Trigonal BaCu2Bi2O8 from first principles

This crystal was modelled from BaNi2Bi2O8 (R-3; itself made from BaNi2As2O8 by substitution) by replacing Ni by Cu.

How was it computed?
The geometry is from PBEsol (GPAW, 800 eV cutoff) under symmetry constraints.

Computing times, on virtual CPUs of a shared server
Method | k-points | Work | Runs | Total CPU time
r2SCAN (VASP) | 7×7×7 | 2 cells of 13 atoms, fixed geometry | 10 | 5 h
This crystal was computed as one of a series. A total includes any relaxation, mostly from another method's geometry, and further runs for band edges, spin states, other properties or references, whose cells and meshes can differ.

The cell's proportions changed by 26% as it relaxed. A machine-learned potential finds that this structure, once disturbed, distorts and gains at least 119 meV per atom.

Where are the atoms?
The crystal is trigonal, R-3 (No. 148, hexagonal axes), with a = 5.263 Å, c = 23.580 Å. Its sites are O 6c (0, 0, 0.1612), 18f (0.0469, 0.3441, 0.2853); Cu 6c (0, 0, 0.3305); Ba 3b (0, 0, 1/2); Bi 6c (0, 0, 0.0769).

What does the calculation predict?
Property | PBEsol
Formation energy (eV/atom) | −0.922
Volume per atom (Å³) | 14.50

It has no band gap in PBEsol. Local-orbital PBE in the program SIESTA disagrees on the volume per atom, giving 15.81 Å³. The machine-learned potential MACE-MPA-0 has no result, as it relaxes the crystal to another structure.